Relaxed structures: CoFe

The outermost plane of Fe on both faces of a (110) film of CoFe was replaced by Ti, Hf or Pt. The film has 10 atoms in its cell. They relaxed, at the in-plane lattice that an earlier step gave it.

A (110) film of CoFe, about 10 Å thick, with Ti for the outermost Fe, spin-polarized, relaxed in PBEsol (GPAW):
10
Lattice="2.8027 0 0 0 3.9636 0 0 0 20.9683" pbc="T T F"
Ti 0 1.982 6.262
Co 1.401 0 6.635
Fe 0 0 8.509
Co 1.401 1.982 8.468
Co 1.401 0 10.484
Fe 0 1.982 10.484
Fe 0 0 12.46
Co 1.401 1.982 12.501
Co 1.401 0 14.334
Ti 0 1.982 14.706

A (110) film of CoFe, about 10 Å thick, with Hf for the outermost Fe, spin-polarized, relaxed in PBEsol (GPAW):
10
Lattice="2.8027 0 0 0 3.9636 0 0 0 20.9683" pbc="T T F"
Hf 0 1.982 6.085
Co 1.401 0 6.637
Fe 0 0 8.51
Co 1.401 1.982 8.476
Co 1.401 0 10.484
Fe 0 1.982 10.484
Fe 0 0 12.459
Co 1.401 1.982 12.492
Co 1.401 0 14.331
Hf 0 1.982 14.884

A (110) film of CoFe, about 10 Å thick, with Pt for the outermost Fe, spin-polarized, relaxed in PBEsol (GPAW):
10
Lattice="2.8027 0 0 0 3.9636 0 0 0 20.9683" pbc="T T F"
Pt 0 1.982 6.327
Co 1.401 0 6.582
Fe 0 0 8.477
Co 1.401 1.982 8.529
Co 1.401 0 10.484
Fe 0 1.982 10.484
Co 1.401 1.982 12.44
Fe 0 0 12.491
Co 1.401 0 14.387
Pt 0 1.982 14.641
